Computed properties of Y2ZrZn3 (P-3m1)

The starting structure is a calculated one from the Alexandria database (agm005775974).

Our DFT code relaxed the cell in r2SCAN, with our DFT code's soft PAW datasets, plane waves to 500 eV, Gaussian smearing of 0.1 eV. That geometry also served for the hybrid HSE06 (our DFT code). A copy was also relaxed with PBEsol (our DFT code) and the machine-learned potential PET-OMAD-S.

Computing times, on virtual CPUs of a shared AMD EPYC server
Method | k-points | One run
r2SCAN (our DFT code) | 9×9×6 | 55 s on 1 CPU
r2SCAN (VASP) | 9×9×6 | not given
PBEsol (our DFT code) | 9×9×6 | 26 s on 1 CPU
r2SCAN+SOC (our DFT code) | 9×9×6 | 3.6 min on 2 CPUs
MGGAC (VASP) | 9×9×6 | not given
HISS (our DFT code) | 9×9×6 | 90 s on 8 CPUs
HSE06 (our DFT code) | 9×9×6 | 51 s on 8 CPUs
PET-OMAD-S | n/a | under 1 s on 1 CPU
One run is the wall time to compute the 6-atom cell from scratch, at fixed geometry with those k-points, plus any analysis of its bands, orbitals and charges, which differs between methods.

HSE06 tends to make a metal's bands too wide and its moments too large, so a GGA is often nearer to measurement. The density of states is a broadened average over interpolated bands, and can be 20% or more from the value at the Fermi level itself.

Property | r2SCAN | HSE06 | PBEsol | PET-OMAD-S
Formation energy (eV/atom) | −0.317 | n/a | −0.286 | −0.299
Volume per atom (Å³) | 21.06 | n/a | 20.33 | 20.27
Bulk modulus (GPa) | n/a | n/a | 79 | 73
Density of states at E_F (states/eV per atom) | 0.88 | 0.62 | 1.04 | n/a
Shear modulus (GPa) | n/a | n/a | 35 | 30
Debye temperature from elasticity (K) | n/a | n/a | 286 | 267
Highest phonon at Γ (cm⁻¹) | n/a | n/a | 183 | 180

It has no band gap in r2SCAN, and the states at the Fermi level are mainly Y d and Zr d. It has none in HISS or HSE06 either.

At 0 K, PBEsol finds no imaginary vibration at the zone centre.

Trigonal, P-3m1 (No. 164), with a = 4.913 Å, c = 6.045 Å
Zn 1b (0, 0, 1/2), 2d (1/3, 2/3, 0.160)
Y 2d (2/3, 1/3, 0.327)
Zr 1a (0, 0, 0)